Relaxed structures: ZrWC

In ZrWC, one Zr atom in 9 was replaced by Ti, Mn or Hf. All runs used one cell of 27 atoms, in which the atoms and the lattice relaxed.

ZrWC (P3m1), relaxed in revTPSS (VASP):
{"group": "P3m1", "cell": {"a": 3.119, "c": 5.045}, "sites": [["C", "1a", 0, 0, 0.985], ["W", "1c", "2/3", "1/3", 0.7552], ["Zr", "1b", "1/3", "2/3", 0.2599]]}

Ti substituting for Zr in ZrWC (P3m1), 1 in 9, relaxed in PBE (Quantum ESPRESSO):
{"group": "R3m", "cell": {"a": 9.381, "c": 15.167}, "sites": [["C", "9b", 0.1092, 0.2185, 0.5515], ["C", "9b", 0.1104, 0.5552, 0.8845], ["C", "9b", 0.1105, 0.5552, 0.551], ["Ti", "3a", 0, 0, 0.6348], ["W", "9b", 0.2201, 0.1101, 0.8065], ["W", "9b", 0.2217, 0.1109, 0.1415], ["W", "9b", 0.2221, 0.111, 0.474], ["Zr", "3a", 0, 0, 0.309], ["Zr", "3a", 0, 0, 0.9755], ["Zr", "18c", 0.0003, 0.331, 0.6423]]}

Mn substituting for Zr in ZrWC (P3m1), 1 in 9, spin-polarized, relaxed in PBE (Quantum ESPRESSO):
{"group": "R3m", "cell": {"a": 9.357, "c": 15.121}, "sites": [["C", "9b", 0.1086, 0.5543, 0.8847], ["C", "9b", 0.1089, 0.5545, 0.5526], ["C", "9b", 0.11, 0.2201, 0.55], ["Mn", "3a", 0, 0, 0.6301], ["W", "9b", 0.2146, 0.1073, 0.8069], ["W", "9b", 0.2201, 0.11, 0.4736], ["W", "9b", 0.2216, 0.1108, 0.1422], ["Zr", "3a", 0, 0, 0.308], ["Zr", "3a", 0, 0, 0.9769], ["Zr", "18c", 0.0001, 0.3282, 0.6425]]}

Hf substituting for Zr in ZrWC (P3m1), 1 in 9, relaxed in PBE (Quantum ESPRESSO):
{"group": "R3m", "cell": {"a": 9.421, "c": 15.207}, "sites": [["C", "9b", 0.1105, 0.2211, 0.5511], ["C", "9b", 0.1111, 0.2221, 0.8838], ["C", "9b", 0.1111, 0.5555, 0.8839], ["Hf", "3a", 0, 0, 0.6421], ["W", "9b", 0.2221, 0.1111, 0.141], ["W", "9b", 0.2222, 0.4444, 0.474], ["W", "9b", 0.2222, 0.4444, 0.1409], ["Zr", "3a", 0, 0, 0.3085], ["Zr", "3a", 0, 0, 0.975], ["Zr", "18c", 0.0001, 0.3331, 0.6417]]}

Hf substituting for Zr in ZrWC (P3m1), 1 in 9, relaxed in revTPSS (VASP):
{"group": "R3m", "cell": {"a": 9.348, "c": 15.116}, "sites": [["C", "9b", 0.1104, 0.2209, 0.5511], ["C", "9b", 0.1111, 0.5555, 0.8839], ["C", "9b", 0.1111, 0.2221, 0.8838], ["Hf", "3a", 0, 0, 0.642], ["W", "9b", 0.2221, 0.1111, 0.1406], ["W", "9b", 0.2222, 0.1111, 0.8069], ["W", "9b", 0.2222, 0.4444, 0.1405], ["Zr", "3a", 0, 0, 0.309], ["Zr", "3a", 0, 0, 0.9754], ["Zr", "18c", 0.0001, 0.333, 0.6422]]}
